Computed properties of Pt3Ag2Cu2 (I4mm)

Pt3Ag2Cu2 was derived from Co3Ag2Cu2 (Fmm2; itself made from Cu by substitution) by replacing Co by Ir, then replacing Ir by Pt.

Method
The geometry is from r2SCAN (VASP, 500 eV cutoff) under symmetry constraints. Single-point runs followed with TPSS (VASP). Values from PBEsol (VASP) and the machine-learned potential SevenNet-0 follow a separate relaxation.

Computing times, on virtual CPUs of a shared Intel Xeon server
Method | k-points | One run
r2SCAN (VASP) | 13×13×13 | 2.7 min on 12 CPUs
PBEsol (VASP) | 13×13×13 | 2.1 min on 4 CPUs
TPSS (VASP) | 13×13×13 | 7.2 min on 8 CPUs
SevenNet-0 | n/a | under 1 s on 1 CPU
One run is the wall time to compute the 7-atom cell from scratch, at fixed geometry with those k-points, plus any analysis of its bands, orbitals and charges, which differs between methods.

The density of states is a broadened average over interpolated bands, and can be 20% or more from the value at the Fermi level itself.

Structure
data_Pt3Ag2Cu2
_symmetry_space_group_name_H-M 'I4mm'
_symmetry_Int_Tables_number 107
_cell_length_a 2.789
_cell_length_b 2.789
_cell_length_c 26.533
_cell_angle_alpha 90
_cell_angle_beta 90
_cell_angle_gamma 90
loop_
_atom_site_label
_atom_site_fract_x
_atom_site_fract_y
_atom_site_fract_z
Pt1 0 0 0.1472
Pt2 0 0 0.8592
Pt3 0 0 0.4343
Cu1 0 0 0.999
Cu2 0 0 0.7111
Ag1 0 0 0.5687
Ag2 0 0 0.2807

Stability
At 0 K, SevenNet-0 finds no imaginary vibration in a supercell of 28 atoms.

Properties
Method | Formation energy (eV/atom) | Volume per atom (Å³) | Bulk modulus (GPa) | Density of states at E_F (states/eV per atom)
r2SCAN | −0.040 | 14.75 | n/a | 0.58
PBEsol | −0.023 | 14.39 | n/a | 0.67
SevenNet-0 | −0.012 | 14.85 | 157 | n/a
TPSS | n/a | n/a | n/a | 0.64

It has no band gap in r2SCAN, and the states at the Fermi level are mainly Pt d.